Tetragonal Sr2HgCrS4 from first principles

Sr2HgCrS4 was modelled from Ba2HgCrS4 (P4/mmm; itself made from HgBa2CuO4 by substitution) by replacing Ba by Sr.

How was it computed?
The DFT code relaxed the cell in PBEsol, with the DFT code's soft PAW datasets, plane waves to 420 eV, Gaussian smearing of 0.1 eV. A copy was also relaxed with the machine-learned potential SevenNet-0.

Computing times, on virtual CPUs of a shared Intel Xeon (Granite Rapids) server
Method | k-points | One run
PBEsol | 5×5×3 | 88 s on 2 CPUs
SevenNet-0 | n/a | under 1 s on 1 CPU
One run is the wall time to compute the 16-atom cell from scratch, at fixed geometry with those k-points, plus any analysis of its bands, orbitals and charges, which differs between methods.

A machine-learned potential finds that this structure, once disturbed, distorts and gains at least 14 meV per atom. Spin-orbit coupling is left out of the properties listed below, though the crystal holds Hg. The formation energy's elemental references include the S8 molecule. Bulk Sr2HgCrS4 was computed with one antiparallel order, which can lower its symmetry. At its relaxed geometry under PBEsol, the parallel order ends about 210 meV per magnetic atom higher, and no other order was tried.

Where are the atoms?
{"space_group": "P4/mmm (No. 123)", "abc_angstrom": [4.53, 4.53, 10.42], "angles": [90, 90, 90], "sites": [["S", "2g", 0, 0, 0.2258], ["S", "2e", 0, 0.5, 0.5], ["Cr", "1b", 0, 0, 0.5], ["Sr", "2h", 0.5, 0.5, 0.3124], ["Hg", "1a", 0, 0, 0]]}

What does the calculation predict?
Property | PBEsol | SevenNet-0
Band gap (eV) | 0.39 | n/a
Formation energy (eV/atom) | −1.142 | −1.169
Volume per atom (Å³) | 26.73 | 27.51
Bulk modulus (GPa) | n/a | 41
Harmonic-mean hole mass (m_e) | 0.15 | n/a

In PBEsol the gap is nearly direct; the valence edge is mainly Cr d.

What is known of its stability?
At 0 K, SevenNet-0 finds no imaginary vibration in a supercell of 64 atoms.